Relaxed structures: In5N4P

Films of In5N4P with (11-20) faces were cut to different thicknesses. Each has the bulk's composition, and bare surfaces. Indices refer to the conventional cell of the ordered crystal (R3m). The in-plane lattice was held at the bulk's, and all atoms relaxed.

In5N4P (R3m), relaxed in r2SCAN+D4+SOC (our DFT code):
{"group": "R3m", "cell": {"a": 3.625, "c": 45.3}, "sites": [["In", "3a", 0, 0, 0.2083], ["In", "3a", 0, 0, 0.3954], ["In", "3a", 0, 0, 0.6042], ["In", "3a", 0, 0, 0.791], ["In", "3a", 0, 0, 0.9997], ["N", "3a", 0, 0, 0.3478], ["N", "3a", 0, 0, 0.5561], ["N", "3a", 0, 0, 0.7437], ["N", "3a", 0, 0, 0.9519], ["P", "3a", 0, 0, 0.152]]}

In5N4P (R3m), relaxed in LDA (SIESTA):
{"group": "R3m", "cell": {"a": 3.611, "c": 45.159}, "sites": [["In", "3a", 0, 0, 0.0003], ["In", "3a", 0, 0, 0.209], ["In", "3a", 0, 0, 0.3958], ["In", "3a", 0, 0, 0.6046], ["In", "3a", 0, 0, 0.7917], ["N", "3a", 0, 0, 0.0482], ["N", "3a", 0, 0, 0.2563], ["N", "3a", 0, 0, 0.4439], ["N", "3a", 0, 0, 0.6522], ["P", "3a", 0, 0, 0.848]]}

The (11-20) surface of In5N4P (R3m), 3.6 Å film, relaxed in r2SCAN (our DFT code):
20
Lattice="15.2888 -0.006 0 -0.8624 6.2387 0 0 0 14.8105" pbc="T T F"
P 6.327 4.02 5.809
N 3.751 1.252 6.596
N 10.055 0.292 6.699
N 12.766 2.738 6.657
N 0.202 5.101 6.651
In 8.503 4.59 6.834
In 5.682 1.888 6.923
In 12.005 0.868 6.999
In 14.726 3.23 7.021
In 2.152 5.622 7.025
In 15.157 0.111 7.79
In 2.583 2.503 7.786
In 11.574 3.988 7.812
In 5.251 5.007 7.887
In 8.934 1.471 7.976
N 9.624 3.412 8.112
N 0.633 1.982 8.159
N 3.32 4.372 8.214
N 12.335 5.857 8.153
P 6.758 0.9 9.001

The (11-20) surface of In5N4P (R3m), 3.6 Å film, relaxed in PBEsol (our DFT code):
20
Lattice="15.2646 -0.0005 0 -0.8588 6.2129 0 0 0 14.8105" pbc="T T F"
P 6.329 3.984 5.804
N 3.744 1.257 6.577
N 12.746 2.735 6.64
N 0.203 5.087 6.636
N 10.039 0.297 6.675
In 5.676 1.874 6.95
In 8.488 4.572 6.851
In 11.985 0.869 7.008
In 14.701 3.226 7.031
In 2.148 5.608 7.041
In 15.131 0.119 7.78
In 2.577 2.502 7.77
In 11.556 3.976 7.803
In 5.246 4.98 7.861
In 8.918 1.466 7.959
N 9.61 3.403 8.135
N 0.633 1.98 8.175
N 3.314 4.364 8.233
N 12.317 5.841 8.171
P 6.758 0.878 9.006

The (11-20) surface of In5N4P (R3m), 3.6 Å film, relaxed in r2SCAN+D4+SOC (our DFT code):
20
Lattice="15.2438 -0.0055 0 -0.8596 6.2189 0 0 0 14.8105" pbc="T T F"
P 6.303 4.014 5.805
N 3.739 1.251 6.587
N 12.726 2.733 6.647
N 0.2 5.087 6.64
N 10.021 0.295 6.689
In 8.479 4.573 6.828
In 5.67 1.88 6.915
In 11.971 0.863 6.991
In 14.686 3.216 7.012
In 2.151 5.599 7.015
In 15.116 0.106 7.798
In 2.58 2.49 7.795
In 11.541 3.973 7.819
In 5.241 4.989 7.896
In 8.909 1.463 7.983
N 9.591 3.405 8.121
N 0.63 1.978 8.17
N 3.31 4.36 8.223
N 12.296 5.842 8.164
P 6.733 0.905 9.005

The (11-20) surface of In5N4P (R3m), 3.6 Å film, relaxed in LDA (SIESTA):
20
Lattice="15.1957 -0.0044 0 -0.8565 6.1961 0 0 0 14.8105" pbc="T T F"
P 6.306 3.954 5.8
N 9.986 0.31 6.638
N 3.722 1.253 6.559
N 12.681 2.732 6.621
N 0.194 5.079 6.617
In 8.456 4.564 6.86
In 11.934 0.862 7.005
In 5.657 1.851 6.965
In 14.635 3.214 7.034
In 2.138 5.589 7.048
In 15.063 0.116 7.776
In 2.566 2.491 7.762
In 11.506 3.96 7.805
In 5.229 4.949 7.845
In 8.884 1.466 7.951
N 0.623 1.981 8.193
N 9.557 3.408 8.172
N 12.252 5.83 8.19
N 3.294 4.352 8.251
P 6.735 0.856 9.011

The (11-20) surface of In5N4P (R3m), 5.4 Å film, relaxed in r2SCAN (our DFT code):
30
Lattice="15.2888 -0.006 0 -0.8624 6.2387 0 0 0 16.6209" pbc="T T F"
P 6.25 4.238 5.9
In 5.465 1.956 6.438
N 3.47 1.436 6.526
N 10.181 0.231 6.568
N 12.732 2.735 6.56
N 0.082 5.187 6.554
In 12.175 0.746 6.725
In 14.741 3.218 6.733
In 8.63 4.515 6.7
In 2.085 5.68 6.727
P 6.832 0.946 8.31
In 9.326 1.249 8.31
N 0.493 2.074 8.31
In 2.635 2.412 8.31
N 9.656 3.405 8.31
In 11.823 3.736 8.31
N 3.14 4.531 8.31
In 5.3 4.786 8.31
N 12.343 5.84 8.31
In -0.813 6.189 8.31
In 12.175 0.746 9.896
In 14.741 3.218 9.887
In 8.63 4.515 9.921
In 2.085 5.68 9.894
N 10.181 0.231 10.053
N 3.47 1.436 10.095
N 12.732 2.735 10.061
N 0.082 5.187 10.067
In 5.465 1.956 10.183
P 6.25 4.238 10.721

The (11-20) surface of In5N4P (R3m), 5.4 Å film, relaxed in PBEsol (our DFT code):
30
Lattice="15.2646 -0.0005 0 -0.8588 6.2129 0 0 0 16.6209" pbc="T T F"
P 6.239 4.231 5.908
N 3.462 1.44 6.513
In 5.46 1.951 6.458
N 12.709 2.734 6.545
N 0.081 5.172 6.54
N 10.162 0.236 6.552
In 12.153 0.749 6.737
In 14.715 3.214 6.746
In 8.612 4.496 6.714
In 2.081 5.662 6.74
P 6.831 0.933 8.31
In 9.319 1.235 8.31
N 0.497 2.063 8.31
In 2.638 2.398 8.31
N 9.648 3.385 8.31
In 11.81 3.718 8.31
N 3.141 4.511 8.31
In 5.301 4.751 8.31
N 12.33 5.817 8.31
In -0.804 6.158 8.31
In 12.153 0.749 9.884
In 14.715 3.214 9.875
In 8.612 4.496 9.907
In 2.081 5.662 9.881
N 10.162 0.236 10.069
N 3.462 1.44 10.108
N 12.709 2.734 10.076
N 0.081 5.172 10.081
In 5.46 1.951 10.163
P 6.239 4.231 10.713

The (11-20) surface of In5N4P (R3m), 5.4 Å film, relaxed in r2SCAN+D4+SOC (our DFT code):
30
Lattice="15.2438 -0.0055 0 -0.8596 6.2189 0 0 0 16.6209" pbc="T T F"
P 6.228 4.233 5.899
In 5.451 1.952 6.435
N 3.458 1.436 6.524
N 10.149 0.23 6.566
N 12.692 2.727 6.558
N 0.082 5.172 6.553
In 12.141 0.74 6.724
In 14.7 3.206 6.732
In 8.604 4.495 6.7
In 2.083 5.66 6.726
P 6.81 0.949 8.31
In 9.298 1.241 8.31
N 0.491 2.068 8.31
In 2.63 2.404 8.31
N 9.626 3.393 8.31
In 11.789 3.722 8.31
N 3.133 4.519 8.31
In 5.289 4.771 8.31
N 12.307 5.821 8.31
In -0.808 6.168 8.31
In 12.141 0.74 9.897
In 14.7 3.206 9.889
In 8.604 4.495 9.921
In 2.083 5.66 9.895
N 10.149 0.23 10.055
N 3.458 1.436 10.097
N 12.692 2.727 10.063
N 0.082 5.172 10.068
In 5.451 1.952 10.186
P 6.228 4.233 10.722

The (11-20) surface of In5N4P (R3m), 5.4 Å film, relaxed in LDA (SIESTA):
30
Lattice="15.1957 -0.0044 0 -0.8565 6.1961 0 0 0 16.6209" pbc="T T F"
P 6.205 4.227 5.911
N 10.108 0.239 6.539
N 3.436 1.445 6.506
In 5.438 1.947 6.468
N 12.644 2.729 6.536
N 0.07 5.166 6.531
In 12.1 0.743 6.744
In 8.579 4.478 6.717
In 2.069 5.648 6.747
In 14.65 3.201 6.753
P 6.801 0.92 8.31
In 9.282 1.217 8.31
N 0.496 2.054 8.31
In 2.632 2.386 8.31
N 9.606 3.364 8.31
In 11.765 3.693 8.31
N 3.128 4.498 8.31
In 5.289 4.722 8.31
N 12.274 5.791 8.31
In -0.795 6.133 8.31
In 12.1 0.743 9.876
In 14.65 3.201 9.868
In 8.579 4.478 9.904
In 2.069 5.648 9.874
N 10.108 0.239 10.082
N 3.436 1.445 10.115
N 12.644 2.729 10.085
N 0.07 5.166 10.09
In 5.438 1.947 10.153
P 6.205 4.227 10.71

The (11-20) surface of In5N4P (R3m), 7.2 Å film, relaxed in r2SCAN (our DFT code):
40
Lattice="15.2888 -0.006 0 -0.8624 6.2387 0 0 0 18.4314" pbc="T T F"
P 6.275 4.239 5.712
In 5.464 2.008 6.404
N 3.476 1.44 6.549
N 12.758 2.723 6.596
N 0.033 5.196 6.595
N 10.166 0.23 6.66
In 12.155 0.756 6.845
In 14.759 3.209 6.846
In 8.569 4.522 6.773
In 2.026 5.705 6.799
In 5.215 4.846 8.021
In 11.825 3.755 8.236
P 6.785 0.975 8.259
In 9.289 1.296 8.281
N 0.514 2.08 8.349
In 2.665 2.411 8.285
N 9.666 3.441 8.28
N 3.088 4.549 8.285
In -0.844 6.2 8.284
N 12.304 5.868 8.374
N 3.519 1.429 10.146
N 12.735 2.748 10.057
In -0.413 3.081 10.147
N 0.083 5.2 10.082
In 2.234 5.531 10.146
N 10.097 0.322 10.151
In 12.256 0.636 10.195
P 6.354 4.094 10.172
In 8.857 4.416 10.151
In 5.646 1.727 10.41
In 15.191 0.09 11.586
In 2.458 2.586 11.632
In 11.724 3.875 11.586
In 9 1.402 11.658
N 0.464 2.076 11.837
N 9.735 3.349 11.771
N 12.327 5.842 11.836
N 3.045 4.56 11.882
In 5.033 5.127 12.028
P 6.706 1.12 12.719

The (11-20) surface of In5N4P (R3m), 7.2 Å film, relaxed in PBEsol (our DFT code):
40
Lattice="15.2646 -0.0005 0 -0.8588 6.2129 0 0 0 18.4314" pbc="T T F"
P 6.267 4.228 5.718
In 5.461 2.004 6.432
N 3.469 1.444 6.541
N 10.143 0.237 6.65
N 12.735 2.722 6.584
N 0.029 5.182 6.584
In 8.547 4.505 6.793
In 2.02 5.688 6.816
In 12.131 0.76 6.862
In 14.733 3.205 6.863
In 5.209 4.823 8.016
In 11.811 3.739 8.238
P 6.781 0.969 8.277
In 9.278 1.285 8.287
In 2.667 2.4 8.288
N 9.657 3.423 8.282
N 3.087 4.531 8.287
In -0.838 6.171 8.287
N 0.52 2.07 8.352
N 12.29 5.844 8.377
N 10.086 0.317 10.149
N 3.517 1.424 10.144
N 12.719 2.738 10.054
In -0.409 3.064 10.144
In 8.848 4.392 10.145
N 0.09 5.176 10.08
In 2.237 5.507 10.143
In 12.24 0.632 10.193
P 6.352 4.076 10.154
In 5.638 1.717 10.415
In 15.162 0.099 11.569
In 8.976 1.398 11.638
In 2.449 2.582 11.615
In 11.701 3.866 11.569
N 0.459 2.076 11.847
N 9.714 3.343 11.781
N 12.306 5.828 11.847
N 3.039 4.55 11.89
In 5.032 5.11 11.999
P 6.696 1.121 12.714

The (11-20) surface of In5N4P (R3m), 7.2 Å film, relaxed in r2SCAN+D4+SOC (our DFT code):
40
Lattice="15.2438 -0.0055 0 -0.8596 6.2189 0 0 0 18.4314" pbc="T T F"
P 6.254 4.232 5.712
In 5.45 2.003 6.403
N 3.464 1.44 6.549
N 12.72 2.715 6.595
N 0.031 5.181 6.593
N 10.133 0.228 6.659
In 12.121 0.75 6.845
In 14.719 3.197 6.845
In 8.543 4.502 6.775
In 2.022 5.687 6.798
In 5.201 4.832 8.021
In 11.791 3.741 8.238
P 6.764 0.977 8.262
In 9.261 1.289 8.283
In 2.66 2.404 8.289
N 9.637 3.429 8.282
N 3.079 4.537 8.287
In -0.841 6.179 8.286
N 0.514 2.074 8.352
N 12.267 5.848 8.377
N 10.067 0.319 10.149
N 3.509 1.427 10.145
N 12.697 2.739 10.054
In -0.411 3.07 10.145
In 8.831 4.398 10.148
N 0.084 5.183 10.079
In 2.23 5.513 10.143
In 12.221 0.632 10.193
P 6.335 4.087 10.169
In 5.631 1.723 10.41
In 15.149 0.087 11.587
In 2.452 2.578 11.633
In 11.691 3.859 11.587
In 8.972 1.393 11.657
N 0.461 2.072 11.838
N 9.704 3.338 11.772
N 12.29 5.824 11.837
N 3.034 4.55 11.883
In 5.02 5.113 12.028
P 6.684 1.123 12.72

The (11-20) surface of In5N4P (R3m), 7.2 Å film, relaxed in LDA (SIESTA):
40
Lattice="15.1957 -0.0044 0 -0.8565 6.1961 0 0 0 18.4314" pbc="T T F"
P 6.241 4.214 5.715
N 3.441 1.447 6.534
In 5.439 1.997 6.452
N 10.089 0.247 6.634
N 12.673 2.717 6.579
N 0.019 5.174 6.577
In 8.515 4.494 6.796
In 2.007 5.675 6.832
In 12.076 0.758 6.878
In 14.666 3.195 6.88
In 5.195 4.797 8.006
In 11.758 3.722 8.235
P 6.75 0.953 8.288
In 9.235 1.276 8.285
In 2.66 2.391 8.289
N 9.611 3.409 8.291
N 3.076 4.517 8.294
In -0.834 6.151 8.285
N 0.519 2.061 8.362
N 12.232 5.822 8.386
N 12.66 2.724 10.045
N 10.039 0.311 10.14
N 3.504 1.419 10.138
In -0.405 3.053 10.146
P 6.321 4.052 10.143
In 8.806 4.374 10.147
N 0.091 5.159 10.069
In 2.231 5.489 10.142
In 12.186 0.623 10.196
In 5.623 1.699 10.426
In 15.094 0.097 11.551
In 8.943 1.396 11.635
In 2.435 2.577 11.599
In 11.648 3.856 11.553
N 9.661 3.345 11.798
N 0.447 2.076 11.854
N 3.013 4.545 11.897
N 12.244 5.815 11.853
In 5.011 5.095 11.979
P 6.669 1.116 12.717
